Relaxed structures: Cd2HgSeTe2

One point defect at a time was put into Cd2HgSeTe2: Hg-on-Cd antisite (next to 4 Te); Te vacancy (site 3 of 4); H interstitial. The perfect cell has 36 atoms. Its lattice was held, and the atoms relaxed.

A neutral Hg-on-Cd antisite (next to 4 Te) in Cd2HgSeTe2 (P3m1), 36-atom cell, relaxed in r2SCAN:
{"group": "P31m", "cell": {"a": 7.87, "c": 22.248}, "sites": [["Cd", "1a", 0, 0, 0.181], ["Cd", "1a", 0, 0, 0.4864], ["Cd", "2b", "1/3", "2/3", 0.1811], ["Cd", "2b", "1/3", "2/3", 0.4864], ["Cd", "2b", "1/3", "2/3", 0.8335], ["Cd", "3c", 0, 0.6667, 0.3337], ["Hg", "1a", 0, 0, 0.833], ["Hg", "3c", 0, 0.6664, 0.6593], ["Hg", "3c", 0, 0.6667, 0.0065], ["Se", "1a", 0, 0, 0.3667], ["Se", "2b", "1/3", "2/3", 0.3666], ["Se", "3c", 0, 0.6667, 0.2138], ["Te", "1a", 0, 0, 0.0527], ["Te", "1a", 0, 0, 0.7054], ["Te", "2b", "1/3", "2/3", 0.0528], ["Te", "2b", "1/3", "2/3", 0.7058], ["Te", "3c", 0, 0.6661, 0.879], ["Te", "3c", 0, 0.6666, 0.5318]]}

A neutral Hg-on-Cd antisite (next to 4 Te) in Cd2HgSeTe2 (P3m1), 36-atom cell, relaxed in PBEsol:
{"group": "P31m", "cell": {"a": 7.794, "c": 22.055}, "sites": [["Cd", "1a", 0, 0, 0.1813], ["Cd", "1a", 0, 0, 0.4862], ["Cd", "2b", "1/3", "2/3", 0.1814], ["Cd", "2b", "1/3", "2/3", 0.4862], ["Cd", "2b", "1/3", "2/3", 0.8332], ["Cd", "3c", 0, 0.6667, 0.3338], ["Hg", "1a", 0, 0, 0.8327], ["Hg", "3c", 0, 0.6664, 0.659], ["Hg", "3c", 0, 0.6667, 0.0065], ["Se", "1a", 0, 0, 0.3667], ["Se", "2b", "1/3", "2/3", 0.3667], ["Se", "3c", 0, 0.6667, 0.2137], ["Te", "1a", 0, 0, 0.0528], ["Te", "1a", 0, 0, 0.7055], ["Te", "2b", "1/3", "2/3", 0.0529], ["Te", "2b", "1/3", "2/3", 0.7059], ["Te", "3c", 0, 0.6661, 0.8791], ["Te", "3c", 0, 0.6666, 0.5319]]}

A neutral Te vacancy (site 3 of 4) in Cd2HgSeTe2 (P3m1), 36-atom cell, relaxed in r2SCAN:
35
Lattice="3.9351 6.8158 0 -7.8702 0 0 0 0 22.2477" pbc="T T T"
Hg -2.519 2.275 0.129
Hg 1.416 4.554 0.092
Hg -2.519 6.812 0.092
Te -5.154 2.275 1.128
Te -1.205 4.553 1.143
Te 2.73 6.812 1.143
Cd -5.218 2.275 4.012
Cd -1.27 4.555 4.024
Cd 2.665 6.81 4.024
Se -2.591 2.275 4.722
Se -6.52 0.005 4.766
Se 1.35 4.544 4.766
Cd -2.638 2.275 7.405
Cd -6.563 0.002 7.46
Cd 1.307 4.548 7.46
Se -1.326 0.02 8.167
Se -5.247 2.275 8.195
Se -1.326 4.53 8.167
Cd -1.437 0.136 10.853
Cd -5.094 2.275 10.88
Cd -1.437 4.414 10.853
Te 1.272 4.552 11.758
Te -2.663 6.814 11.758
Te -2.657 2.275 12.16
Hg 1.095 5.192 14.483
Hg -2.84 6.174 14.483
Te -1.265 0.333 15.592
Te -1.265 4.217 15.592
Hg -4.422 2.275 15.82
Cd -1.154 4.594 18.36
Cd 2.781 6.771 18.36
Cd -5.015 2.275 18.73
Te -2.361 2.275 19.521
Te 1.451 4.56 19.47
Te -2.484 6.805 19.47

A neutral Te vacancy (site 3 of 4) in Cd2HgSeTe2 (P3m1), 36-atom cell, relaxed in PBEsol:
35
Lattice="3.8972 6.7502 0 -7.7945 0 0 0 0 22.0552" pbc="T T T"
Hg -6.383 0.006 0.041
Hg 1.412 4.5 0.041
Hg -2.491 2.253 0.166
Te -5.113 2.253 1.119
Te -1.179 4.526 1.117
Te 2.718 6.73 1.117
Cd -5.178 2.253 3.972
Cd -1.257 4.517 3.969
Cd 2.641 6.739 3.969
Se -6.462 0.003 4.737
Se -2.567 2.253 4.668
Se 1.332 4.503 4.737
Cd -2.626 2.253 7.327
Cd -6.515 0.001 7.412
Cd 1.28 4.505 7.412
Se -1.332 0.026 8.122
Se -5.204 2.253 8.147
Se -1.332 4.48 8.122
Cd -1.463 0.146 10.783
Cd -5.055 2.253 10.809
Cd -1.463 4.36 10.783
Te -6.567 0.001 11.656
Te 1.227 4.505 11.656
Te -2.659 2.253 12.14
Hg 1.059 5.14 14.358
Hg -2.838 6.116 14.358
Te -1.289 0.359 15.461
Te -1.289 4.147 15.461
Hg -4.041 2.253 15.698
Cd -1.154 4.532 18.218
Cd 2.744 6.724 18.218
Cd -4.934 2.253 18.431
Te -6.344 0.012 19.264
Te 1.451 4.494 19.264
Te -2.342 2.253 19.387

A neutral H interstitial in Cd2HgSeTe2 (P3m1), 36-atom cell, relaxed in r2SCAN:
37
Lattice="3.9351 6.8158 0 -7.8702 0 0 0 0 22.2477" pbc="T T T"
Hg -2.591 2.457 0.05
Hg 1.344 4.328 0.054
H 3.837 6.801 0.835
Te -5.154 2.25 1.254
Te -1.221 4.536 1.254
Te 2.147 6.801 1.318
Cd -5.277 2.266 4.149
Cd -1.342 4.521 4.148
Cd 2.572 6.801 4.198
Se -2.665 6.801 4.747
Se -2.662 2.271 4.809
Se 1.273 4.517 4.809
Cd -2.649 6.802 7.435
Cd -2.65 2.269 7.486
Cd 1.285 4.52 7.486
Se 2.604 6.802 8.144
Se -5.275 2.246 8.165
Se -1.34 4.542 8.165
Cd -5.26 2.241 10.82
Cd -1.326 4.548 10.82
Cd 2.635 6.803 10.795
Te -2.624 2.254 11.789
Te 1.311 4.535 11.787
Te -2.635 6.803 11.843
Hg -2.588 2.245 14.607
Hg 1.347 4.546 14.603
Hg -2.609 6.803 14.682
Te -5.213 2.275 15.629
Te -1.277 4.516 15.63
Te 2.636 6.803 15.687
Cd -5.211 2.283 18.441
Cd -1.274 4.509 18.441
Cd 2.64 6.802 18.513
Te -2.567 6.803 19.435
Te -2.601 2.268 19.508
Te 1.334 4.522 19.511
Hg -2.256 6.801 22.214

A neutral H interstitial in Cd2HgSeTe2 (P3m1), 36-atom cell, relaxed in PBEsol:
37
Lattice="3.8972 6.7502 0 -7.7945 0 0 0 0 22.0552" pbc="T T T"
Hg -2.544 2.431 0.053
Hg 1.353 4.291 0.052
H 3.819 6.735 0.86
Te -5.091 2.215 1.238
Te -1.193 4.506 1.238
Te 2.095 6.736 1.311
Cd -5.233 2.241 4.104
Cd -1.335 4.483 4.104
Cd 2.537 6.737 4.156
Se -2.648 6.737 4.702
Se -2.642 2.253 4.76
Se 1.255 4.471 4.76
Cd -2.627 2.249 7.418
Cd 1.27 4.475 7.418
Cd -2.627 6.737 7.371
Se -5.226 2.225 8.092
Se -1.329 4.499 8.092
Se 2.574 6.737 8.069
Cd -5.209 2.223 10.724
Cd -1.312 4.501 10.724
Cd 2.603 6.737 10.697
Te -2.6 2.232 11.693
Te 1.298 4.492 11.693
Te -2.612 6.737 11.734
Hg -2.564 2.223 14.483
Hg 1.333 4.501 14.483
Hg -2.586 6.737 14.537
Te -5.164 2.248 15.499
Te -1.267 4.475 15.499
Te 2.614 6.737 15.557
Cd -5.157 2.261 18.284
Cd -1.26 4.463 18.285
Cd 2.62 6.737 18.357
Te -2.573 2.246 19.341
Te 1.324 4.478 19.34
Te -2.537 6.737 19.275
Hg -2.245 6.736 22.025
